Relaxed structures: Rb3KAg2P2

One point defect at a time was put into Rb3KAg2P2: K vacancy; K-on-Rb antisite (site 1 of 3). The perfect cell has 32 atoms. Its lattice was held, and the atoms relaxed.

A neutral K vacancy in Rb3KAg2P2 (Pm), 32-atom cell, spin-polarized, relaxed in r2SCAN:
31
Lattice="4.7273 6.0655 6.2954 -4.7273 6.0655 -6.2954 -8.0689 0 6.2855" pbc="T T T"
Rb -7.489 6.06 -4.122
P -4.216 6.139 -2.681
Ag -3.059 4.608 -1.136
Ag -3.131 7.612 -1.143
Rb -6.418 6.059 -0.013
P -2.036 3.033 0.417
P -2.093 9.098 0.436
K -5.166 3.033 1.784
K 1.231 3.033 1.803
K -5.155 9.098 1.814
Rb -9.266 5.835 2.057
Rb -2.762 6.071 2.173
P -5.97 6.045 3.517
P 0.511 5.992 3.614
Rb -0.993 9.098 3.629
Rb -7.981 9.098 3.846
Rb -1.511 3.033 3.935
Rb -7.937 3.033 4
Ag -4.717 7.583 4.94
Ag -4.717 10.613 4.94
Ag -4.836 1.517 5.088
Ag -4.836 4.548 5.088
Ag 1.596 4.519 5.152
Ag 1.669 7.523 5.159
Rb -1.691 6.072 6.283
Rb -7.934 6.388 6.436
P -3.477 9.098 6.368
Rb -7.934 11.809 6.436
P -3.75 3.033 6.664
Rb -4.539 6.296 8.352
P -1.243 6.086 9.812

A neutral K vacancy in Rb3KAg2P2 (Pm), 32-atom cell, spin-polarized, relaxed in PBEsol:
31
Lattice="4.6754 5.9952 6.2059 -4.6754 5.9952 -6.2059 -8.0051 0 6.2146" pbc="T T T"
Rb -7.427 5.988 -4.057
P -4.189 6.056 -2.646
Ag -3.031 4.548 -1.119
Ag -3.1 7.521 -1.131
Rb -6.363 5.981 -0.009
P -2.011 2.998 0.423
P -2.055 8.993 0.429
K -5.112 2.998 1.765
K 1.233 2.998 1.772
K -5.089 8.993 1.78
Rb -9.196 5.759 2.056
Rb -2.751 6.002 2.149
P -5.93 5.976 3.478
P 0.486 5.934 3.559
Rb -1.001 8.993 3.581
Rb -7.91 8.993 3.795
Rb -1.496 2.998 3.887
Rb -7.861 2.998 3.986
Ag -4.687 7.497 4.887
Ag -4.687 10.488 4.887
Ag -4.795 1.496 5.029
Ag -4.795 4.499 5.029
Ag 1.575 4.469 5.075
Ag 1.644 7.442 5.087
Rb -1.688 6.01 6.197
P -3.452 8.993 6.301
Rb -7.872 6.328 6.363
Rb -7.872 11.658 6.363
P -3.71 2.998 6.581
Rb -4.521 6.232 8.262
P -1.254 6.014 9.684

A neutral K vacancy in Rb3KAg2P2 (Pm), 32-atom cell, spin-polarized, relaxed in r2SCAN+rVV10:
31
Lattice="4.6877 5.9972 6.2538 -4.6877 5.9972 -6.2538 -7.9865 0 6.2327" pbc="T T T"
Rb -7.416 5.991 -4.092
P -4.188 6.068 -2.681
Ag -3.025 4.551 -1.133
Ag -3.099 7.523 -1.136
Rb -6.349 6 -0.015
P -1.987 2.999 0.425
P -2.064 8.996 0.451
K -5.108 2.999 1.759
K 1.216 2.999 1.781
K -5.121 8.996 1.791
Rb -9.174 5.783 2.033
Rb -2.729 6.004 2.162
P -5.92 5.977 3.468
P 0.5 5.927 3.573
Rb -1.013 8.996 3.626
Rb -7.907 8.996 3.829
Rb -7.872 2.999 3.923
Rb -1.499 2.999 3.904
Ag -4.667 7.498 4.902
Ag -4.667 10.494 4.902
Ag -4.786 1.502 5.044
Ag -4.786 4.495 5.044
Ag 1.589 4.471 5.117
Ag 1.662 7.444 5.12
Rb -1.661 5.995 6.238
P -3.437 8.996 6.349
Rb -7.847 6.298 6.379
Rb -7.847 11.693 6.379
P -3.695 2.999 6.63
Rb -4.486 6.211 8.287
P -1.233 6.017 9.721

A neutral K-on-Rb antisite (site 1 of 3) in Rb3KAg2P2 (Pm), 32-atom cell, relaxed in r2SCAN:
32
Lattice="4.7273 6.0655 6.2954 -4.7273 6.0655 -6.2954 -8.0689 0 6.2855" pbc="T T T"
P -4.214 6.066 -2.772
Ag -3.087 4.551 -1.211
Ag -3.087 7.58 -1.211
Rb -6.374 6.066 -0.017
P -1.992 3.04 0.374
P -1.992 9.091 0.374
K -5.107 3.009 1.791
K 1.28 3.025 1.836
K -5.107 9.122 1.791
K 1.28 9.106 1.836
Rb -9.143 6.066 2.092
Rb -2.759 6.066 2.119
P -5.904 6.066 3.515
P 0.442 6.066 3.601
Rb -7.862 3.042 3.904
Rb -1.482 3.037 3.92
Rb -7.862 9.089 3.904
Rb -1.482 9.094 3.92
Ag -4.765 1.524 5.061
Ag 1.607 4.545 5.118
Ag -4.764 4.56 5.076
Ag -4.764 7.571 5.076
Ag 1.607 7.586 5.118
Ag -4.765 10.607 5.061
Rb -8.05 6.066 6.293
K -1.715 6.066 6.276
P -3.686 3.044 6.66
P -3.686 9.087 6.66
Rb -4.439 6.066 8.419
Rb 1.986 6.066 8.403
P -1.162 6.066 9.795
Rb -3.321 6.066 12.563

A neutral K-on-Rb antisite (site 1 of 3) in Rb3KAg2P2 (Pm), 32-atom cell, relaxed in PBEsol:
32
Lattice="4.6754 5.9952 6.2059 -4.6754 5.9952 -6.2059 -8.0051 0 6.2146" pbc="T T T"
P -4.183 5.995 -2.731
Ag -3.06 4.497 -1.19
Ag -3.06 7.493 -1.19
Rb -6.322 5.995 -0.009
P -1.969 3.003 0.376
P -1.969 8.987 0.376
K -5.053 2.973 1.766
K 1.28 2.99 1.8
K -5.053 9.017 1.766
K 1.28 9.001 1.8
Rb -9.069 5.995 2.091
Rb -2.749 5.995 2.098
P -5.864 5.995 3.478
P 0.427 5.995 3.542
Rb -7.795 3.003 3.869
Rb -1.47 3.003 3.876
Rb -7.795 8.987 3.869
Rb -1.47 8.988 3.876
Ag -4.73 1.505 5.004
Ag -4.728 4.505 5.018
Ag 1.586 4.494 5.045
Ag -4.728 7.485 5.018
Ag 1.586 7.496 5.045
Ag -4.73 10.486 5.004
Rb -7.995 5.995 6.215
K -1.703 5.995 6.189
P -3.652 3.005 6.583
P -3.652 8.985 6.583
Rb -4.418 5.995 8.316
Rb 1.946 5.995 8.298
P -1.178 5.995 9.668
Rb -3.316 5.995 12.4

A neutral K-on-Rb antisite (site 1 of 3) in Rb3KAg2P2 (Pm), 32-atom cell, relaxed in r2SCAN+rVV10:
32
Lattice="4.6877 5.9972 6.2538 -4.6877 5.9972 -6.2538 -7.9865 0 6.2327" pbc="T T T"
P -4.187 5.997 -2.77
Ag -3.056 4.5 -1.204
Ag -3.056 7.495 -1.204
Rb -12.645 5.997 -0.039
Rb -6.309 5.997 -0.022
P -1.958 3.006 0.387
P -1.958 8.988 0.387
K -5.063 2.979 1.765
K 1.263 2.993 1.818
K -5.063 9.016 1.765
K 1.263 9.001 1.818
Rb -9.053 5.997 2.074
Rb -2.728 5.997 2.106
P -5.855 5.997 3.468
P 0.43 5.997 3.561
Rb -7.792 3.007 3.867
Rb -1.471 3 3.889
Rb -7.792 8.988 3.867
Rb -1.471 8.995 3.889
Ag -4.714 1.507 5.019
Ag -4.714 4.508 5.034
Ag -4.714 7.486 5.034
Ag -4.714 10.488 5.019
Ag 1.598 4.494 5.084
Ag 1.598 7.501 5.084
Rb -7.958 5.997 6.243
K -1.689 5.997 6.235
P -3.633 3.01 6.625
P -3.633 8.985 6.625
Rb 1.978 5.997 8.348
Rb -4.391 5.997 8.362
P -1.153 5.997 9.703
